HfTi2MoC2N2 (C2)

HfTi2MoC2N2 was built from Ti3MoC2N2 (Imm2; itself made from TiN by substitution) by replacing 33.3% of the Ti by Hf in an ordered pattern, then rearranging the Hf and Ti atoms into a pattern of space group C2.

r2SCAN: meta-GGA DFT (VASP), gave the structure
PET-OMat-S: machine-learned potential, relaxed for itself

Computing times, on virtual CPUs of a shared Intel Xeon server
Method | k-points | One run
r2SCAN (VASP) | 6×6×5 | not given
r2SCAN (GPAW) | 6×6×5 | 11 min on 8 CPUs
TASK (VASP) | 6×6×5 | not given
PET-OMat-S | n/a | under 1 s on 1 CPU
One run is the wall time to compute the 16-atom cell from scratch, at fixed geometry with those k-points, plus any analysis of its bands, orbitals and charges, which differs between methods.

The formation energy's elemental references include diamond-cubic C. The density of states is a broadened average over interpolated bands, and can be 20% or more from the value at the Fermi level itself. The k-mesh alone can make changes of about 3% in the density of states, so its trend here is hardly resolved.

{"space_group": "C2 (No. 5)", "abc_angstrom": [6.166, 8.816, 6.175], "angles": [90, 90.47, 90], "sites": [["C", "2a", 0, 0.7452, 0], ["C", "2b", 0, 0.2548, 0.5], ["C", "4c", 0.26, 0.0062, 0.2503], ["N", "2a", 0, 0.2534, 0], ["N", "2b", 0, 0.7459, 0.5], ["N", "4c", 0.2446, 0.4925, 0.2495], ["Hf", "2a", 0, 0.9991, 0], ["Ti", "2b", 0, 0.4965, 0.5], ["Ti", "2a", 0, 0.4995, 0], ["Hf", "2b", 0, 0.9984, 0.5], ["Ti", "4c", 0.2567, 0.2393, 0.2503], ["Mo", "4c", 0.243, 0.2656, 0.7485]]}

Property | r2SCAN | PET-OMat-S
Formation energy (eV/atom) | −1.233 | −1.076
Volume per atom (Å³) | 10.49 | 10.58
Bulk modulus (GPa) | n/a | 247
Density of states within 0.4 eV of E_F (states/eV per atom) | 0.34 | n/a

It has no band gap in r2SCAN, and the states at the Fermi level are mainly Mo d and Ti d.

At 0 K, PET-OMat-S finds no imaginary vibration in a supercell of 64 atoms.